Magnetic moments of Cs2RbNi3F9 (P63/mmc)

The starting structure is that of CsFeF3 (P63/mmc), with Fe replaced by Ni, and the Cs on one of its sites replaced by Rb.

Method
VASP relaxed the atoms and the lattice in PBE+U, with PBE PAW potentials (F, Ni_pv, Rb_sv, Cs_sv), a 520 eV cutoff, Gaussian smearing of 0.05 eV, U = 6.2 eV on Ni d and 4×4×2 k-points along the computed cell's own vectors. r2SCAN was run once at that geometry, with no U, from the same starting spins. The spins are collinear and spin–orbit coupling is left out, so no moment has an orbital part. An atom's moment is the part within a sphere round it, so the atoms' moments needn't add up to the cell's. In a test, such moments on V to Ni lay typically 0.2 to 0.4 μB from measured ordered moments. In a test, a search of spin orders like the one below ended with antiparallel spins for three in four known antiferromagnets, and with parallel ones for seven in eight ferromagnets.

Computing times, on virtual CPUs of a shared server
Method | k-points | Work | Runs | Total CPU time
PBE+U (VASP) | 4×4×2 | 1 cell of 30 atoms, relaxed | 6 | 4.5 h
r2SCAN (VASP) | 4×4×2 | 1 cell of 30 atoms, fixed geometry | 1 | 84 min
A total includes any relaxation, mostly from another method's geometry, and further runs for band edges, spin states, other properties or references, whose cells and meshes can differ.

The PBE+U formation energy is against the pure elements, each relaxed by the same method but with no U on Ni. It includes the fitted corrections of Wang et al. (2021) that the Materials Project uses: −0.462 eV for each F and −2.541 eV for each Ni. In a test on known compounds, such values lay typically 0.05 eV per atom from measured enthalpies, and over 0.18 in one case of ten. It doesn't show whether the crystal is stable against other compounds.

Structure
The crystal is hexagonal (P63/mmc). Its 30-atom cell in fractional coordinates:
a, b, c = 6.063, 6.063, 14.616 Å; α, β, γ = 90°, 90°, 120°
F 0.1642 0.8358 0.5809
F 0.1642 0.3284 0.9191
F 0.6716 0.8358 0.9191
F 0.1642 0.8358 0.9191
F 0.8358 0.1642 0.4191
F 0.3284 0.1642 0.0809
F 0.0471 0.5235 0.75
F 0.5235 0.0471 0.25
F 0.5235 0.4765 0.25
F 0.4765 0.5235 0.75
F 0.4765 0.9529 0.75
F 0.9529 0.4765 0.25
F 0.6716 0.8358 0.5809
F 0.8358 0.6716 0.0809
F 0.8358 0.1642 0.0809
F 0.3284 0.1642 0.4191
F 0.1642 0.3284 0.5809
F 0.8358 0.6716 0.4191
Ni 0 0 0.5
Ni 0.6667 0.3333 0.1544
Ni 0.3333 0.6667 0.6544
Ni 0.3333 0.6667 0.8456
Ni 0.6667 0.3333 0.3456
Ni 0 0 0
Rb 0 0 0.75
Rb 0 0 0.25
Cs 0.6667 0.3333 0.5954
Cs 0.3333 0.6667 0.0954
Cs 0.3333 0.6667 0.4046
Cs 0.6667 0.3333 0.9046

Spin moments in μB, in the same order of atoms:
PBE+U: 0.00 0.00 0.00 0.00 0.00 0.00 0.00 0.00 0.00 0.00 0.00 0.00 0.00 0.00 0.00 0.00 0.00 0.00 1.84 1.83 −1.83 1.83 −1.83 −1.84 0.00 0.00 0.00 0.00 0.00 0.00
r2SCAN: 0.00 0.00 0.00 0.00 0.00 0.00 0.00 0.00 0.00 0.00 0.00 0.00 0.00 0.00 0.00 0.00 0.00 0.00 1.74 1.74 −1.74 1.74 −1.74 −1.74 0.00 0.00 0.00 0.00 0.00 0.00

Results
Net spin moment of the 30-atom cell: PBE+U gives 0.00 μB, r2SCAN gives 0.00 μB
Formation energy: PBE+U gives −2.619 eV/atom
Volume: PBE+U gives 15.51 Å³ per atom

In PBE+U the state given has antiparallel spins that cancel, and a gap at the computed k-points. Its spins started with sizes of 3 μB on Ni. The crystal was first relaxed from a start with parallel spins, and two other patterns of signs were then tried at that geometry. The lower lay 22 meV per atom of Ni below the first state, so it was relaxed in its turn and is the one given. The first had parallel spins, with a net moment of 12.00 μB for this cell. An order that wasn't tried may lie lower. The relaxation kept the symmetry of the atoms and their starting spins. Any distortions of under 0.02 Å were then averaged out.